Trigonal Ti4Mo4C3N5 from first principles

The starting structure is that of MoN (P6_3/mmc), with 1/2 of the Mo replaced by Ti and 3/8 of the N replaced by C in one ordered arrangement.

r2SCAN: meta-GGA DFT (our DFT code), gave the structure
MACE-MPA-0: machine-learned potential, relaxed for itself
HSE06: hybrid DFT (our DFT code), at the r2SCAN geometry
HSE12s: hybrid DFT (our DFT code), at the r2SCAN geometry

Computing times, on virtual CPUs of a shared AMD EPYC server
Method | k-points | One run
r2SCAN (our DFT code) | 13×13×2 | 1.7 min on 1 CPU
r2SCAN (VASP) | 13×13×2 | not given
MS1 (VASP) | 13×13×2 | not given
r2SCAN (our DFT code, second run) | 13×13×2 | 71 s on 1 CPU
HSE06 (our DFT code) | 12×12×2 | 89 s on 8 CPUs
HSE12s (our DFT code) | 12×12×2 | 91 s on 8 CPUs
MACE-MPA-0 | n/a | under 1 s on 1 CPU
One run is the wall time to compute the 16-atom cell from scratch, at fixed geometry with those k-points, plus any analysis of its bands, orbitals and charges, which differs between methods.

The formation energy's elemental references include diamond-cubic C. HSE06 tends to make a metal's bands too wide and its moments too large, so a GGA is often nearer to measurement. HSE12s tends to make a metal's bands too wide and its moments too large, so a GGA is often nearer to measurement. HSE12s is a refit of the screened hybrid HSE06, with more exact exchange of half the range. The density of states is a broadened average over interpolated bands, and can be 20% or more from the value at the Fermi level itself.

Property | Method and value
Formation energy (eV/atom) | r2SCAN gives −0.834, MACE-MPA-0 gives −0.715
Bulk modulus (GPa) | MACE-MPA-0 gives 334
Density of states within 0.4 eV of E_F (states/eV per atom) | r2SCAN gives 0.49, HSE06 gives 0.37, HSE12s gives 0.39

At 0 K, PBEsol in our DFT code finds no imaginary vibration at the zone centre.

The crystal is trigonal, P3m1 (No. 156), with a = 2.925 Å, c = 21.821 Å. Its sites are C 1b (1/3, 2/3, 0.1919), 1c (2/3, 1/3, 0.8115), 1b (1/3, 2/3, 0.9401); N 1c (2/3, 1/3, 0.0618), 1c (2/3, 1/3, 0.3134), 1b (1/3, 2/3, 0.4312), 1c (2/3, 1/3, 0.5622), 1b (1/3, 2/3, 0.6819); Ti 1a (0, 0, 0.0041), 1a (0, 0, 0.2538), 1a (0, 0, 0.3728), 1a (0, 0, 0.6222); Mo 1a (0, 0, 0.1299), 1a (0, 0, 0.4971), 1a (0, 0, 0.7484), 1a (0, 0, 0.8778).